Relaxed structures: BaB2ZrS3O3

In BaB2ZrS3O3, every Ba atom was replaced by Ca or Cd. Each began in the structure of BaB2ZrS3O3, and the atoms and the lattice relaxed within its symmetry.

BaB2ZrS3O3 (P1), relaxed in SCAN+rVV10 (VASP):
10
Lattice="2.8572 1.4776 6.4254 -2.7422 1.5873 6.3428 0.152 -3.3468 6.4577" pbc="T T T"
B 0.328 -0.028 4.458
Ba -0.148 -2.776 6.398
S -0.471 1.4 7.897
S 1.902 -0.536 8.045
O -1.268 -1.563 8.726
Zr 0.03 -0.407 9.784
O 0.834 -2.063 10.752
O -1.561 0.497 10.777
S 1.394 1.173 11.352
B 0.313 -0.313 14.786

BaB2ZrS3O3 (P1), relaxed in HISS (our DFT code):
10
Lattice="2.8422 1.4821 6.515 -2.7632 1.5706 6.4519 0.1159 -3.3287 6.5569" pbc="T T T"
B 0.307 -0.028 4.509
Ba -0.178 -2.781 6.511
S -0.484 1.402 8.039
S 1.868 -0.514 8.205
O -1.295 -1.552 8.851
Zr -0.024 -0.4 9.929
O 0.754 -2.049 10.902
O -1.594 0.495 10.933
S 1.368 1.153 11.509
B 0.272 -0.296 15.025

BaB2ZrS3O3 (P1), relaxed in WC (SIESTA):
10
Lattice="2.8613 1.4594 6.3811 -2.718 1.5889 6.2818 0.1833 -3.3499 6.4096" pbc="T T T"
B 0.349 -0.023 4.426
Ba -0.136 -2.759 6.355
S -0.461 1.349 7.796
S 1.907 -0.553 7.953
O -1.232 -1.578 8.683
Zr 0.081 -0.409 9.708
O 0.906 -2.051 10.667
O -1.509 0.491 10.697
S 1.403 1.172 11.279
B 0.346 -0.348 14.672

CaB2ZrS3O3 (P1), relaxed in PBEsol (our DFT code):
10
Lattice="2.5812 1.2271 6.079 -2.7831 1.0183 6.2247 -0.2801 -3.3582 6.441" pbc="T T T"
B 0.255 -0.333 4.564
Ca -0.378 -2.732 6.214
S 1.335 -0.435 7.46
O -1.59 -1.953 8.183
S -1.142 1.16 8.174
Zr -0.205 -1.113 9.441
O -1.801 -0.458 10.621
S 1.015 0.673 10.946
O 0.421 -2.391 11.005
B -0.36 -0.786 14.185

CaB2ZrS3O3 (P1), relaxed in HSE06 (our DFT code):
10
Lattice="2.5466 1.2108 6.161 -2.8569 0.9744 6.362 -0.3594 -3.4254 6.5856" pbc="T T T"
B 0.21 -0.363 4.616
Ca -0.486 -2.848 6.385
S 1.263 -0.499 7.615
O -1.689 -2.017 8.373
S -1.193 1.155 8.353
Zr -0.304 -1.153 9.622
O -1.897 -0.498 10.783
O 0.252 -2.483 11.173
S 0.956 0.573 11.176
B -0.486 -0.872 14.479

CaB2ZrS3O3 (P1), relaxed in WC (SIESTA):
10
Lattice="2.5944 1.2276 6.0763 -2.7716 1.0319 6.2083 -0.2561 -3.3552 6.4264" pbc="T T T"
B 0.269 -0.325 4.56
Ca -0.346 -2.716 6.195
S 1.354 -0.424 7.445
O -1.559 -1.952 8.161
S -1.142 1.149 8.159
Zr -0.18 -1.11 9.429
O -1.773 -0.45 10.612
S 1.027 0.696 10.91
O 0.472 -2.372 11
B -0.327 -0.781 14.155

CdB2ZrS3O3 (P1), relaxed in PBEsol (our DFT code):
10
Lattice="2.4437 2.0889 6.2058 -3.2371 2.1306 6.5338 -0.3556 -2.7248 6.0029" pbc="T T T"
B 0.165 0.08 4.304
Cd -0.752 -1.998 6.708
S 1.123 0.588 7.614
S -1.228 2.461 7.745
O -2.02 -0.582 8.312
Zr -0.688 0.458 9.51
O -0.028 -1.318 10.096
O -2.139 1.26 10.588
S 0.923 1.703 11.22
B -0.882 1.35 14.247

CdB2ZrS3O3 (P1), relaxed in SCAN+rVV10 (VASP):
10
Lattice="2.4677 2.0643 6.0827 -3.1957 2.1025 6.3769 -0.3265 -2.7619 5.8943" pbc="T T T"
B 0.178 0.106 4.249
Cd -0.724 -2.065 6.493
S 1.191 0.515 7.439
S -1.181 2.403 7.532
O -1.97 -0.687 8.167
Zr -0.652 0.414 9.324
O 0.068 -1.336 9.954
O -2.119 1.228 10.385
S 0.938 1.74 11.001
B -0.801 1.241 13.944

CdB2ZrS3O3 (P1), relaxed in HISS (our DFT code):
10
Lattice="2.4401 2.1101 6.3751 -3.2413 2.1379 6.7199 -0.3715 -2.6998 6.1554" pbc="T T T"
B 0.151 0.071 4.38
Cd -0.773 -1.941 6.902
S 1.142 0.639 7.885
S -1.239 2.513 8.026
O -2.019 -0.551 8.517
Zr -0.717 0.474 9.762
O -0.077 -1.31 10.33
O -2.159 1.274 10.84
S 0.927 1.687 11.482
B -0.883 1.412 14.659

CdB2ZrS3O3 (P1), relaxed in HSE06 (our DFT code):
10
Lattice="2.4553 2.1207 6.4368 -3.2433 2.1512 6.7768 -0.3633 -2.7036 6.2076" pbc="T T T"
B 0.158 0.072 4.414
Cd -0.754 -1.948 6.948
S 1.146 0.648 7.962
S -1.224 2.529 8.1
O -2.021 -0.533 8.602
Zr -0.709 0.479 9.845
O -0.069 -1.307 10.418
O -2.146 1.29 10.93
S 0.945 1.692 11.585
B -0.87 1.433 14.798

CdB2ZrS3O3 (P1), relaxed in WC (SIESTA):
10
Lattice="2.4447 2.07 5.9816 -3.2075 2.1293 6.2801 -0.3258 -2.7542 5.7925" pbc="T T T"
B 0.185 0.128 4.198
Cd -0.737 -2.062 6.386
S 1.132 0.507 7.268
S -1.2 2.384 7.354
O -1.983 -0.669 8.06
Zr -0.651 0.449 9.181
O 0.097 -1.295 9.795
O -2.122 1.26 10.236
S 0.897 1.795 10.846
B -0.843 1.252 13.711
